In5SnSbAs2Te (P1)

In5SnSbAs2Te was built from In5SnSb3Te (P1) by replacing 66.7% of the Sb by As in an ordered pattern.

Method
VASP relaxed the cell in r2SCAN, with PBE PAW potentials (As, In_d, Sn_d, Sb, Te), a 450 eV cutoff, Gaussian smearing of 0.02 eV. That geometry also served for the hybrid HSE06 (VASP). A copy was also relaxed with PBEsol (VASP) and the machine-learned potential PET-OMat-S.

Computing times, on virtual CPUs of a shared Intel Xeon server
Method | k-points | One run
r2SCAN (VASP) | 5×4×4 | not given
r2SCAN (GPAW) | 5×4×4 | 8.3 min on 8 CPUs
PBEsol (VASP) | 5×4×4 | not given
SOGGA11-X (VASP) | 3×2×2 | not given
HSE06 (VASP) | 3×2×2 | not given
PET-OMat-S | n/a | under 1 s on 1 CPU
One run is the wall time to compute the 10-atom cell from scratch, at fixed geometry with those k-points, plus any analysis of its bands, orbitals and charges, which differs between methods.

Spin-orbit coupling is left out of the properties listed below, though the crystal holds Sb and Te.

Properties
Property | Method and value
Band gap (eV) | r2SCAN gives 0.00, HSE06 gives 0.18, PBEsol gives 0.00
Formation energy (eV/atom) | r2SCAN gives −0.285, PBEsol gives −0.119, PET-OMat-S gives −0.170
Volume per atom (Å³) | r2SCAN gives 32.90, PBEsol gives 32.39, PET-OMat-S gives 34.16
Bulk modulus (GPa) | PET-OMat-S gives 37

It has no band gap in r2SCAN.

Stability
At 0 K, PET-OMat-S finds no imaginary vibration in a supercell of 80 atoms. Its r2SCAN energy of mixing from In5SnSb3Te and In5SnAs3Te in the P1 structure is +3 meV/atom.

Structure
The crystal is triclinic (P1). Its primitive cell in fractional coordinates:
a, b, c = 6.414, 7.853, 7.858 Å; α, β, γ = 80.17°, 65.79°, 65.69°
In 0.0236 0.9983 0.9886
In 0.181 0.4115 0.2172
In 0.3821 0.8006 0.4061
In 0.5704 0.1975 0.5746
In 0.798 0.6256 0.7737
Sn 0.0422 0.1064 0.2988
As 0.2396 0.5095 0.4982
As 0.44 0.9014 0.6876
Sb 0.8402 0.7085 0.0913
Te 0.6407 0.3095 0.8835